CaBeO4 (P21/c)

This crystal was modelled from CaMgO4 (P21/c; itself made from MgO2 by substitution) by replacing Mg by Be.

Method
Structure relaxed by PBEsol in our DFT code. Also run on that structure: the hybrid HSE06@PBE (GPAW). Relaxed separately: the machine-learned potential MACE-MPA-0+D3(BJ).

Computing times, on virtual CPUs of a shared Intel Xeon (Granite Rapids) server
Method | k-points | One run
PBEsol (our DFT code) | 5×6×5 | 16 s on 1 CPU
r2SCAN+D4 (our DFT code) | 5×6×5 | 27 s on 1 CPU
HSE06@PBE (GPAW) | 3×3×3 | not given
MACE-MPA-0+D3(BJ) | n/a | under 1 s on 1 CPU
One run is the wall time to compute the 12-atom cell from scratch, at fixed geometry with those k-points, plus any analysis of its bands, orbitals and charges, which differs between methods.

A machine-learned potential finds that this structure, once disturbed, distorts and gains at least 149 meV per atom. The HSE06@PBE k-mesh misses a band edge, which was reached by a step of 0.12 eV along the PBEsol bands. In PBEsol, the conduction edge lies off the points of symmetry and was only roughly located, which at times puts the electron mass 10% or more off.

Structure
The crystal is monoclinic (P21/c). Its primitive cell in extended XYZ format, in Å:
12
Lattice="4.5692 0 0.1422 0 4.5726 0 0.1556 0 5.334" pbc="T T T"
O 1.877 0.059 4.929
O 0.112 4.079 2.103
O 4.535 1.792 0.706
O 2.926 2.346 3.214
O 1.799 2.227 2.262
O 0.19 2.78 4.77
O 4.613 0.494 3.373
O 2.848 4.513 0.547
Be 0.078 2.286 2.667
Be 0 0 0
Ca 2.285 2.286 0.071
Ca 2.362 0 2.738

Be has 6 O at 1.77 to 2.16 Å.

Properties
Band gap (eV): PBEsol gives 2.27, HSE06@PBE gives 4.44
Formation energy (eV/atom): PBEsol gives −1.604, MACE-MPA-0+D3(BJ) gives −1.727
Volume per atom (Å³): PBEsol gives 9.28, MACE-MPA-0+D3(BJ) gives 9.64
Bulk modulus (GPa): PBEsol gives 135, MACE-MPA-0+D3(BJ) gives 118
Harmonic-mean electron mass (m_e): PBEsol gives 1.454
Harmonic-mean hole mass (m_e): PBEsol gives 2.39

In PBEsol the gap is indirect; the valence edge is mainly O p; the conduction edge is mainly O p.

Stability
At 0 K, PBEsol finds it unstable, with imaginary vibration at the zone centre (down to 333i cm⁻¹).